Orthorhombic Sr2Co2Ge from first principles

The starting structure is that of Ca2Pd2Ge (Fdd2), with Pd replaced by Co, and Ca replaced by Sr.

VASP relaxed the atoms and the lattice in PBE, with PBE PAW potentials (Co, Ge_d, Sr_sv), a 520 eV cutoff, Gaussian smearing of 0.1 eV and 5×5×5 k-points along the computed cell's own vectors. The spins are collinear and spin–orbit coupling is left out, so no moment has an orbital part. An atom's moment is the part within a sphere round it, so the atoms' moments needn't add up to the cell's. In a test, such moments on V to Ni lay typically 0.2 to 0.4 μB from measured ordered moments. In a test, a search of spin orders like the one below ended with antiparallel spins for three in four known antiferromagnets, and with parallel ones for seven in eight ferromagnets.

Computing times, on virtual CPUs of a shared server
Method | k-points | Work | Runs | Total CPU time
PBE (VASP) | 5×5×5 | 1 cell of 10 atoms, relaxed | 7 | 6.5 h
A total includes any relaxation, mostly from another method's geometry, and further runs for band edges, spin states, other properties or references, whose cells and meshes can differ.

A machine-learned potential finds that the relaxed structure, once disturbed, distorts and gains about 23 meV per atom or more. The PBE formation energy is against the pure elements, each relaxed by the same method, and has no fitted corrections. In a test on known compounds, such values lay typically 0.05 eV per atom from measured enthalpies, and over 0.18 in one case of ten. It doesn't show whether the crystal is stable against other compounds.

Property | Method and value
Net spin moment of the 10-atom cell | PBE gives 2.89 μB
Formation energy | PBE gives −0.009 eV/atom
Volume | PBE gives 22.03 Å³ per atom

In PBE the state given has parallel spins, and no gap or one of under 0.1 eV. Its spins started with sizes of 2.5 μB on Co. The crystal was first relaxed from a start with parallel spins, and two other patterns of signs were then tried at that geometry. The first state is the one given. The nearest other had antiparallel spins that cancel, and lay 15 meV per atom of Co above it. An order that wasn't tried may lie lower. The relaxation kept the symmetry of the atoms and their starting spins. Any distortions of under 0.02 Å were then averaged out.

The crystal is orthorhombic (Fdd2). Its 10-atom cell in POSCAR format:
Sr2Co2Ge
1.0
0 0 5.9535
-4.8392 0 -2.9767
0 -7.6471 -2.9767
Co Ge Sr
4 2 4
Direct
0.301 0.6889 0.2434
0.3687 0.3111 0.7566
0.3621 0.8111 0.7434
0.8076 0.1889 0.2566
0.135 0.5 0.5
0.385 0 0
0.7259 0.6631 0.0943
0.9685 0.3369 0.9057
0.8128 0.8369 0.5943
0.3816 0.1631 0.4057

Spin moments in μB, in the same order of atoms:
PBE: 0.82 0.82 0.82 0.82 0.01 0.01 −0.03 −0.03 −0.03 −0.03